Relaxed structures: InAlP2

The Al and In atoms of InAlP2 were arranged in different patterns on the sites that they share. All patterns used one cell of 12 atoms with 6 of these sites, and the atoms and the lattice relaxed.

InAlP2 (P3m1), P3m1 order with 17% unlike pairs, relaxed in PBEsol (GPAW):
{"group": "P3m1", "cell": {"a": 4.009, "c": 19.68}, "sites": [["Al", "1a", 0, 0, 0.4909], ["Al", "1b", "1/3", "2/3", 0.176], ["Al", "1c", "2/3", "1/3", 0.3333], ["In", "1a", 0, 0, 0.0088], ["In", "1b", "1/3", "2/3", 0.6568], ["In", "1c", "2/3", "1/3", 0.8329], ["P", "1a", 0, 0, 0.3702], ["P", "1a", 0, 0, 0.8804], ["P", "1b", "1/3", "2/3", 0.0563], ["P", "1b", "1/3", "2/3", 0.5274], ["P", "1c", "2/3", "1/3", 0.2126], ["P", "1c", "2/3", "1/3", 0.7045]]}

InAlP2 (P3m1), P3m1 order with 33% unlike pairs, relaxed in PBEsol (GPAW):
{"group": "P3m1", "cell": {"a": 4.009, "c": 19.665}, "sites": [["Al", "1a", 0, 0, 0.4848], ["Al", "1a", 0, 0, 0.9944], ["Al", "1c", "2/3", "1/3", 0.3274], ["In", "1b", "1/3", "2/3", 0.1599], ["In", "1b", "1/3", "2/3", 0.6508], ["In", "1c", "2/3", "1/3", 0.8269], ["P", "1a", 0, 0, 0.3641], ["P", "1a", 0, 0, 0.8745], ["P", "1b", "1/3", "2/3", 0.0305], ["P", "1b", "1/3", "2/3", 0.5214], ["P", "1c", "2/3", "1/3", 0.2076], ["P", "1c", "2/3", "1/3", 0.6985]]}
